HfZrTi3N5 (I4mm)

The starting structure is that of TiN (Fm-3m), with 1/5 of the Ti replaced by Zr and 1/5 of the Ti replaced by Hf in one ordered arrangement.

r2SCAN: meta-GGA DFT (our DFT code), gave the structure
PBEsol: plane-wave DFT (our DFT code), relaxed for itself
PET-OMAD-S: machine-learned potential, relaxed for itself
HSE06: hybrid DFT (our DFT code), relaxed for itself

Computing times, on virtual CPUs of a shared Intel Xeon server
Method | k-points | One run
r2SCAN (our DFT code) | 9×9×9 | 98 s on 2 CPUs
r2SCAN (VASP) | 9×9×9 | not given
PBEsol (our DFT code) | 9×9×9 | 2.4 min on 1 CPU
r2SCAN+SOC (our DFT code) | 9×9×9 | 6.7 min on 2 CPUs
HSE06 (our DFT code) | 9×9×9 | 99 s on 12 CPUs
PET-OMAD-S | n/a | under 1 s on 1 CPU
One run is the wall time to compute the 10-atom cell from scratch, at fixed geometry with those k-points, plus any analysis of its bands, orbitals and charges, which differs between methods.

HSE06 tends to make a metal's bands too wide and its moments too large, so a GGA is often nearer to measurement. The density of states is a broadened average over interpolated bands, and can be 20% or more from the value at the Fermi level itself.

The crystal is tetragonal (I4mm). Its primitive cell in POSCAR format:
HfZrTi3N5
1.0
0 -3.1035 0
-3.1035 0 0
1.5518 -1.5518 -10.9675
N Ti Zr Hf
5 3 1 1
Direct
0.8988 0.1012 0.2023
0.2985 0.7015 0.403
0.7025 0.2975 0.595
0.1013 0.8987 0.7974
0.4988 0.5012 0.0024
0.0004 0.9996 0.9992
0.7956 0.2044 0.4087
0.2045 0.7955 0.5911
0.6005 0.3995 0.7989
0.3991 0.6009 0.2019

Method | Formation energy (eV/atom) | Bulk modulus (GPa) | Density of states within 0.4 eV of E_F (states/eV per atom) | Shear modulus (GPa)
r2SCAN | −1.891 | n/a | 0.40 | n/a
PBEsol | −1.866 | 280 | 0.40 | 181
PET-OMAD-S | −1.915 | 260 | n/a | 151
HSE06 | −1.770 | n/a | 0.32 | n/a

At 0 K, PBEsol finds no imaginary vibration at the zone centre.